Relaxed structures: NiCuAl2

One point defect at a time was put into NiCuAl2: Al vacancy; Al-on-Ni antisite; Cu-on-Ni antisite. The perfect cell has 32 atoms. Its lattice was held, and the atoms relaxed.

NiCuAl2 (P4/mmm), relaxed in PBE (VASP):
{"group": "P4/mmm", "cell": {"a": 2.913, "c": 5.976}, "sites": [["Al", "2h", 0.5, 0.5, 0.2381], ["Cu", "1b", 0, 0, 0.5], ["Ni", "1a", 0, 0, 0]]}

A neutral Al vacancy in NiCuAl2 (P4/mmm), 32-atom cell, relaxed in PBE (VASP):
{"group": "I4mm", "cell": {"a": 8.24, "c": 11.952}, "sites": [["Al", "2a", 0, 0, 0.1161], ["Al", "2a", 0, 0, 0.6057], ["Al", "2a", 0, 0, 0.8812], ["Al", "4b", 0, 0.5, 0.1229], ["Al", "4b", 0, 0.5, 0.3764], ["Al", "8c", 0.2467, 0.2467, 0.3818], ["Al", "8c", 0.2481, 0.2481, 0.1193], ["Cu", "8d", 0, 0.2358, 0.2554], ["Cu", "8d", 0, 0.2435, 0.7484], ["Ni", "8d", 0, 0.252, 0.9975], ["Ni", "8d", 0, 0.2581, 0.5019]]}

A neutral Al-on-Ni antisite in NiCuAl2 (P4/mmm), 32-atom cell, relaxed in PBE (VASP):
{"group": "I4/mmm", "cell": {"a": 8.24, "c": 11.952}, "sites": [["Al", "2a", 0, 0, 0], ["Al", "16n", 0, 0.2486, 0.3828], ["Al", "16n", 0, 0.2601, 0.1253], ["Cu", "4d", 0, 0.5, 0.25], ["Cu", "4e", 0, 0, 0.2501], ["Cu", "8f", 0.25, 0.25, 0.25], ["Ni", "2b", 0, 0, 0.5], ["Ni", "4c", 0, 0.5, 0], ["Ni", "8h", 0.2406, 0.2406, 0]]}

A neutral Cu-on-Ni antisite in NiCuAl2 (P4/mmm), 32-atom cell, relaxed in PBE (VASP):
{"group": "I4/mmm", "cell": {"a": 8.24, "c": 11.952}, "sites": [["Al", "16n", 0, 0.2495, 0.3814], ["Al", "16n", 0, 0.2534, 0.1209], ["Cu", "2a", 0, 0, 0], ["Cu", "4d", 0, 0.5, 0.25], ["Cu", "4e", 0, 0, 0.2502], ["Cu", "8f", 0.25, 0.25, 0.25], ["Ni", "2b", 0, 0, 0.5], ["Ni", "4c", 0, 0.5, 0], ["Ni", "8h", 0.2485, 0.2485, 0]]}
